Relaxed structures: SiP2

Shear strain was applied to SiP2 between [010] and [001]. The strain is the decrease of the right angle between them, in hundredths of a radian. Only the atoms relaxed in the strained cells.

SiP2 (Pbam), relaxed in r2SCAN+D3(BJ) (VASP):
{"group": "Pbam", "cell": {"a": 9.841, "b": 14.402, "c": 3.433}, "sites": [["P", "4g", 0.1692, 0.7954, 0], ["P", "4g", 0.2271, 0.0517, 0], ["P", "4h", 0.0436, 0.386, 0.5], ["P", "4h", 0.111, 0.1139, 0.5], ["Si", "4g", 0.0921, 0.6491, 0], ["Si", "4h", 0.1907, 0.2661, 0.5]]}

SiP2 (Pbam), +1.5% shear strain between [010] and [001], relaxed in r2SCAN+D3(BJ) (VASP):
{"group": "P2_1/c", "cell": {"a": 3.433, "b": 9.859, "c": 14.387, "beta": 90.86}, "sites": [["P", "4e", 0.0039, 0.6663, 0.2961], ["P", "4e", 0.0107, 0.2303, 0.948], ["P", "4e", 0.4927, 0.0459, 0.6141], ["P", "4e", 0.4932, 0.6144, 0.6142], ["Si", "4e", 0.005, 0.0893, 0.3504], ["Si", "4e", 0.4981, 0.1939, 0.7334]]}

SiP2 (Pbam), +1.5% shear strain between [010] and [001], relaxed in PBE+D3(BJ) (VASP):
{"group": "P2_1/c", "cell": {"a": 3.446, "b": 9.45, "c": 13.86, "beta": 90.86}, "sites": [["P", "4e", 0.004, 0.6493, 0.294], ["P", "4e", 0.0088, 0.2243, 0.9586], ["P", "4e", 0.494, 0.06, 0.6023], ["P", "4e", 0.4951, 0.606, 0.6111], ["Si", "4e", 0.0038, 0.0828, 0.3612], ["Si", "4e", 0.4979, 0.2019, 0.734]]}

SiP2 (Pbam), +3% shear strain between [010] and [001], relaxed in r2SCAN+D3(BJ) (VASP):
{"group": "P2_1/c", "cell": {"a": 3.434, "b": 9.859, "c": 14.388, "beta": 91.72}, "sites": [["P", "4e", 0.0076, 0.6699, 0.296], ["P", "4e", 0.0215, 0.2272, 0.9483], ["P", "4e", 0.4853, 0.0427, 0.6142], ["P", "4e", 0.4861, 0.6112, 0.6139], ["Si", "4e", 0.0102, 0.0927, 0.3505], ["Si", "4e", 0.4963, 0.1903, 0.7337]]}

SiP2 (Pbam), +3% shear strain between [010] and [001], relaxed in PBE+D3(BJ) (VASP):
{"group": "P2_1/c", "cell": {"a": 3.446, "b": 9.45, "c": 13.861, "beta": 91.72}, "sites": [["P", "4e", 0.0078, 0.6509, 0.2941], ["P", "4e", 0.0182, 0.2229, 0.9585], ["P", "4e", 0.4877, 0.0584, 0.6024], ["P", "4e", 0.4898, 0.6046, 0.6111], ["Si", "4e", 0.0081, 0.0843, 0.361], ["Si", "4e", 0.4959, 0.2005, 0.734]]}

SiP2 (Pbam), +4.5% shear strain between [010] and [001], relaxed in r2SCAN+D3(BJ) (VASP):
{"group": "P2_1/c", "cell": {"a": 3.434, "b": 9.859, "c": 14.39, "beta": 92.58}, "sites": [["P", "4e", 0.0112, 0.6724, 0.2961], ["P", "4e", 0.0328, 0.2249, 0.9483], ["P", "4e", 0.4774, 0.0402, 0.6143], ["P", "4e", 0.4786, 0.6089, 0.6138], ["Si", "4e", 0.0158, 0.0951, 0.3505], ["Si", "4e", 0.4947, 0.1879, 0.7337]]}

SiP2 (Pbam), +4.5% shear strain between [010] and [001], relaxed in PBE+D3(BJ) (VASP):
{"group": "P2_1/c", "cell": {"a": 3.447, "b": 9.45, "c": 13.863, "beta": 92.58}, "sites": [["P", "4e", 0.0117, 0.6534, 0.2941], ["P", "4e", 0.0279, 0.2205, 0.9586], ["P", "4e", 0.481, 0.056, 0.6025], ["P", "4e", 0.4841, 0.6022, 0.611], ["Si", "4e", 0.0127, 0.0868, 0.361], ["Si", "4e", 0.4939, 0.198, 0.7341]]}
